Relaxed structures: K4Ta3NbO12

In K4Ta3NbO12, one Ta atom in 6 was replaced by V, Zr or W. All runs used one cell of 40 atoms, in which the atoms and the lattice relaxed.

K4Ta3NbO12 (Im-3m), relaxed in r2SCAN+rVV10:
{"group": "Im-3m", "cell": {"a": 7.965}, "sites": [["K", "8c", 0.25, 0.25, 0.25], ["Nb", "2a", 0, 0, 0], ["O", "12d", 0, 0.25, 0.5], ["O", "12e", 0, 0, 0.2502], ["Ta", "6b", 0, 0, 0.5]]}

K4Ta3NbO12 (Im-3m), relaxed in HISS:
{"group": "Im-3m", "cell": {"a": 7.936}, "sites": [["K", "8c", 0.25, 0.25, 0.25], ["Nb", "2a", 0, 0, 0], ["O", "12d", 0, 0.25, 0.5], ["O", "12e", 0, 0, 0.2497], ["Ta", "6b", 0, 0, 0.5]]}

V substituting for Ta in K4Ta3NbO12 (Im-3m), 1 in 6, relaxed in r2SCAN:
40
Lattice="-0.007 0.0065 -7.9747 -0.007 7.9747 -0.0065 7.9929 -0.007 0.007" pbc="T T T"
Ta 4 3.85 -7.957
Ta 0.001 3.967 -7.963
Nb 0.151 7.951 -7.96
V 4.148 7.821 -7.829
O 3.978 0.011 -6.117
O 7.959 0.012 -6.005
K 2.028 1.968 -5.982
K 5.995 1.956 -5.985
O 3.973 4.023 -6.015
O 7.967 3.998 -5.998
K 2.03 5.974 -5.983
K 6.004 5.963 -5.972
O 1.98 0.016 -4.029
O 5.969 0.012 -4.023
O 3.976 2.008 -4.031
O 7.97 2.001 -4.004
Ta 0.06 3.965 -3.974
O 1.97 3.999 -4.008
Nb 4.06 3.961 -3.969
O 5.967 3.996 -4.005
O 3.973 6.006 -4.032
O 7.967 5.99 -4.007
Ta 0.001 7.954 -3.976
Ta 4 7.948 -3.859
O 3.976 0.013 -2.013
O 7.959 0.009 -2.013
K 2.024 1.969 -1.978
K 5.998 1.952 -1.961
O 3.976 4.023 -2.017
O 7.97 3.995 -2.01
K 2.028 5.973 -1.977
K 5.995 5.976 -1.965
O 1.982 0.012 -0.021
O 5.848 0.002 -0.011
O 3.976 2.004 -0.022
O 7.959 2.004 -0.018
O 1.98 4.02 -0.025
O 5.969 4.014 -0.021
O 7.959 5.996 -0.021
O 3.978 6.108 -0.02

V substituting for Ta in K4Ta3NbO12 (Im-3m), 1 in 6, relaxed in PBEsol:
40
Lattice="-0.0055 0.0047 -7.9545 -0.0055 7.9545 -0.0047 7.9737 -0.0055 0.0055" pbc="T T T"
Ta 3.989 3.843 -7.946
Ta 0 3.965 -7.947
Nb 0.15 7.938 -7.947
V 4.139 7.803 -7.812
O 3.97 0.01 -6.094
O 7.939 0.009 -5.989
K 2.026 1.963 -5.969
K 5.981 1.951 -5.973
O 3.966 4.014 -5.994
O 7.951 3.985 -5.979
K 5.992 5.949 -5.958
K 2.027 5.961 -5.97
O 1.978 0.013 -4.019
O 5.957 0.009 -4.015
O 3.969 2 -4.022
O 7.953 1.992 -3.992
Ta 0.053 3.96 -3.969
O 1.975 3.986 -3.995
Nb 4.042 3.96 -3.969
O 5.959 3.983 -3.992
O 3.966 5.985 -4.023
O 7.951 5.97 -3.994
Ta 0 7.938 -3.974
Ta 3.989 7.937 -3.852
O 3.968 0.012 -1.999
O 7.939 0.007 -2.003
K 5.983 1.949 -1.958
K 2.02 1.965 -1.974
O 3.969 4.013 -2.009
O 7.953 3.983 -2
K 2.026 5.96 -1.971
K 5.981 5.964 -1.96
O 1.985 0.011 -0.02
O 5.843 0.002 -0.011
O 3.968 1.99 -0.021
O 7.939 1.994 -0.016
O 1.978 4.01 -0.022
O 5.957 4.006 -0.018
O 7.939 5.98 -0.018
O 3.97 6.085 -0.019

V substituting for Ta in K4Ta3NbO12 (Im-3m), 1 in 6, relaxed in r2SCAN+rVV10:
40
Lattice="-0.0057 0.0051 -7.9502 -0.0057 7.9502 -0.0051 7.9669 -0.0057 0.0057" pbc="T T T"
Ta 3.984 3.838 -7.942
Ta -0.002 3.963 -7.943
Nb 0.153 7.935 -7.944
V 4.136 7.798 -7.807
O 3.967 0.01 -6.093
O 7.933 0.008 -5.984
K 2.021 1.963 -5.966
K 5.974 1.952 -5.97
O 3.964 4.011 -5.992
O 7.946 3.982 -5.976
K 5.984 5.948 -5.957
K 2.022 5.959 -5.968
O 1.977 0.012 -4.016
O 5.953 0.008 -4.011
O 3.967 1.997 -4.019
O 7.948 1.99 -3.989
Ta 0.051 3.958 -3.967
O 1.972 3.983 -3.992
Nb 4.037 3.958 -3.967
O 5.956 3.98 -3.989
O 3.964 5.983 -4.02
O 7.946 5.967 -3.99
Ta -0.002 7.934 -3.972
Ta 3.984 7.933 -3.846
O 3.964 0.012 -1.999
O 7.933 0.006 -2.003
K 5.977 1.95 -1.959
K 2.015 1.967 -1.976
O 3.967 4.011 -2.006
O 7.948 3.98 -1.999
K 2.021 5.957 -1.972
K 5.974 5.961 -1.961
O 1.985 0.012 -0.021
O 5.836 0.002 -0.011
O 3.964 1.99 -0.021
O 7.933 1.994 -0.015
O 1.977 4.007 -0.021
O 5.953 4.002 -0.017
O 7.933 5.975 -0.017
O 3.967 6.084 -0.019

V substituting for Ta in K4Ta3NbO12 (Im-3m), 1 in 6, relaxed in HISS:
40
Lattice="-0.0063 0.0053 -7.9226 -0.0063 7.9226 -0.0053 7.9539 -0.0063 0.0063" pbc="T T T"
Ta 3.971 3.823 -7.918
Nb 0.158 7.913 -7.922
V 4.138 7.766 -7.775
O 3.962 0.008 -6.092
O 7.921 0.002 -5.963
O 3.959 3.994 -5.967
O 7.933 3.962 -5.95
K 5.966 1.947 -5.949
K 2.019 1.958 -5.946
K 2.02 5.939 -5.948
K 5.979 5.925 -5.934
O 1.974 0.007 -3.999
O 5.943 0.003 -3.994
O 3.962 1.993 -4.003
O 7.936 1.979 -3.969
Nb 4.044 3.949 -3.958
Ta 0.063 3.955 -3.964
O 1.965 3.964 -3.973
O 5.935 3.961 -3.97
O 7.933 5.942 -3.971
O 3.959 5.958 -4.003
Ta -0.008 7.918 -3.965
Ta 3.971 7.909 -3.832
O 3.957 0.012 -2.002
O 7.92 0 -1.991
K 5.968 1.943 -1.952
K 2.013 1.962 -1.971
O 3.962 3.994 -2.002
O 7.936 3.96 -1.988
K 2.019 5.937 -1.967
K 5.966 5.941 -1.956
O 1.958 0.01 -0.019
O 5.802 -0.003 -0.006
O 3.957 1.993 -0.021
O 7.92 1.982 -0.009
Ta -0.002 3.951 -0.004
O 1.974 3.991 -0.016
O 5.943 3.985 -0.012
O 7.921 5.954 -0.011
O 3.962 6.083 -0.017

Zr substituting for Ta in K4Ta3NbO12 (Im-3m), 1 in 6, spin-polarized, relaxed in r2SCAN:
40
Lattice="-0.0007 -0.001 -8.0425 -0.0017 8.0666 0.001 8.0253 -0.0017 0.0007" pbc="T T T"
O 1.921 0.04 -8.006
Zr 4.006 0.011 -8.035
O 6.085 0.039 -8.006
O 8.015 2.063 -8.034
Ta 0.003 3.964 -8.035
Ta 4.017 4.043 -7.971
O 8.014 6.059 -8.035
O 4 0.042 -5.954
O 8.015 0.011 -5.988
K 2.005 1.995 -6.028
K 6.021 1.992 -6.029
O 3.995 4.052 -6.033
O 8.006 4.053 -6.022
K 2.007 6.038 -6.029
K 6.016 6.038 -6.029
Ta 0.002 8.018 -4.068
O 1.981 0.018 -4.004
O 6.017 0.017 -4.003
O 8.009 2.045 -4.006
O 3.999 2.059 -4.02
Ta 0.041 3.989 -4.014
Nb 4.06 3.956 -3.955
O 1.974 4.054 -4.024
O 6 4.053 -4.023
O 3.997 6.069 -4.022
O 8.007 6.068 -4.006
Ta 4.016 7.986 -4.013
O 3.999 0.041 -2.073
O 8.016 0.012 -2.003
K 2.008 1.997 -1.998
K 6.021 1.993 -1.994
O 3.996 4.05 -2.036
O 8.006 4.054 -2.01
K 2.014 6.031 -2.005
K 6.009 6.032 -2.002
Nb 8.018 7.977 -0.06
O 4 2.11 -0.021
O 1.98 4.056 -0.001
O 6.016 4.057 0
O 3.999 6.001 -0.021

Zr substituting for Ta in K4Ta3NbO12 (Im-3m), 1 in 6, spin-polarized, relaxed in HISS (doubtful):
40
Lattice="-0.0004 -0.0007 -7.9916 -0.0013 8.0093 0.0007 7.9832 -0.0013 0.0004" pbc="T T T"
O 1.91 0.03 -7.964
Zr 3.987 0.016 -7.983
O 6.06 0.029 -7.964
O 7.976 2.044 -7.985
Ta 7.974 3.945 -7.984
O 1.974 4.023 -7.989
O 5.986 4.022 -7.989
O 7.975 6.016 -7.986
Ta 3.983 4.018 -7.942
O 7.976 0.006 -5.956
K 1.987 1.984 -5.985
K 5.994 1.982 -5.987
O 3.977 4.021 -5.988
O 7.967 4.02 -5.986
K 1.989 6.001 -5.985
K 5.988 6.001 -5.985
O 3.983 0.035 -5.916
O 1.975 0.012 -3.981
O 5.987 0.011 -3.981
O 3.979 2.048 -3.992
O 7.968 2.024 -3.982
Ta 0.043 3.983 -3.988
O 1.968 4.018 -3.994
O 5.961 4.016 -3.994
O 3.978 6.019 -3.993
O 7.967 6.018 -3.983
Ta 3.984 7.938 -3.988
Ta 7.975 7.983 -4.036
Nb 4.04 3.936 -3.949
O 3.984 0.034 -2.059
O 7.976 0.006 -1.986
K 1.989 1.986 -1.994
K 5.994 1.982 -1.99
O 3.978 4.019 -2.02
O 7.967 4.02 -1.995
K 1.995 5.996 -1.999
K 5.984 5.997 -1.997
Nb 7.978 7.934 -0.052
O 3.984 2.093 -0.01
O 3.984 5.956 -0.01

W substituting for Ta in K4Ta3NbO12 (Im-3m), 1 in 6, spin-polarized, relaxed in r2SCAN:
{"group": "P4/mmm", "cell": {"a": 7.967, "c": 7.97}, "sites": [["K", "8r", 0.2507, 0.2507, 0.2494], ["Nb", "1a", 0, 0, 0], ["Nb", "1d", 0.5, 0.5, 0.5], ["O", "2g", 0, 0, 0.2572], ["O", "2h", 0.5, 0.5, 0.2499], ["O", "4i", 0, 0.5, 0.2509], ["O", "4l", 0, 0.2493, 0], ["O", "4m", 0, 0.2443, 0.5], ["O", "4n", 0.2496, 0.5, 0], ["O", "4o", 0.2484, 0.5, 0.5], ["Ta", "1c", 0.5, 0.5, 0], ["Ta", "2e", 0, 0.5, 0.5], ["Ta", "2f", 0, 0.5, 0], ["W", "1b", 0, 0, 0.5]]}

W substituting for Ta in K4Ta3NbO12 (Im-3m), 1 in 6, spin-polarized, relaxed in PBEsol:
{"group": "P4/mmm", "cell": {"a": 7.954, "c": 7.955}, "sites": [["K", "8r", 0.2508, 0.2508, 0.2493], ["Nb", "1a", 0, 0, 0], ["Nb", "1d", 0.5, 0.5, 0.5], ["O", "2g", 0, 0, 0.2568], ["O", "2h", 0.5, 0.5, 0.2502], ["O", "4i", 0, 0.5, 0.2509], ["O", "4l", 0, 0.2491, 0], ["O", "4m", 0, 0.2445, 0.5], ["O", "4n", 0.2497, 0.5, 0], ["O", "4o", 0.2487, 0.5, 0.5], ["Ta", "1c", 0.5, 0.5, 0], ["Ta", "2e", 0, 0.5, 0.5], ["Ta", "2f", 0, 0.5, 0], ["W", "1b", 0, 0, 0.5]]}

W substituting for Ta in K4Ta3NbO12 (Im-3m), 1 in 6, spin-polarized, relaxed in r2SCAN+rVV10:
{"group": "P4/mmm", "cell": {"a": 7.949, "c": 7.952}, "sites": [["K", "8r", 0.2507, 0.2507, 0.2494], ["Nb", "1a", 0, 0, 0], ["Nb", "1d", 0.5, 0.5, 0.5], ["O", "2g", 0, 0, 0.257], ["O", "2h", 0.5, 0.5, 0.2499], ["O", "4i", 0, 0.5, 0.2509], ["O", "4l", 0, 0.2493, 0], ["O", "4m", 0, 0.2444, 0.5], ["O", "4n", 0.2496, 0.5, 0], ["O", "4o", 0.2485, 0.5, 0.5], ["Ta", "1c", 0.5, 0.5, 0], ["Ta", "2e", 0, 0.5, 0.5], ["Ta", "2f", 0, 0.5, 0], ["W", "1b", 0, 0, 0.5]]}

W substituting for Ta in K4Ta3NbO12 (Im-3m), 1 in 6, spin-polarized, relaxed in HISS:
{"group": "P4/mmm", "cell": {"a": 7.918, "c": 7.921}, "sites": [["K", "8r", 0.25, 0.25, 0.2505], ["Nb", "1a", 0, 0, 0], ["Nb", "1d", 0.5, 0.5, 0.5], ["O", "2g", 0, 0, 0.2567], ["O", "2h", 0.5, 0.5, 0.2501], ["O", "4i", 0, 0.5, 0.2505], ["O", "4l", 0, 0.2492, 0], ["O", "4m", 0, 0.2448, 0.5], ["O", "4n", 0.2499, 0.5, 0], ["O", "4o", 0.2494, 0.5, 0.5], ["Ta", "1c", 0.5, 0.5, 0], ["Ta", "2e", 0, 0.5, 0.5], ["Ta", "2f", 0, 0.5, 0], ["W", "1b", 0, 0, 0.5]]}
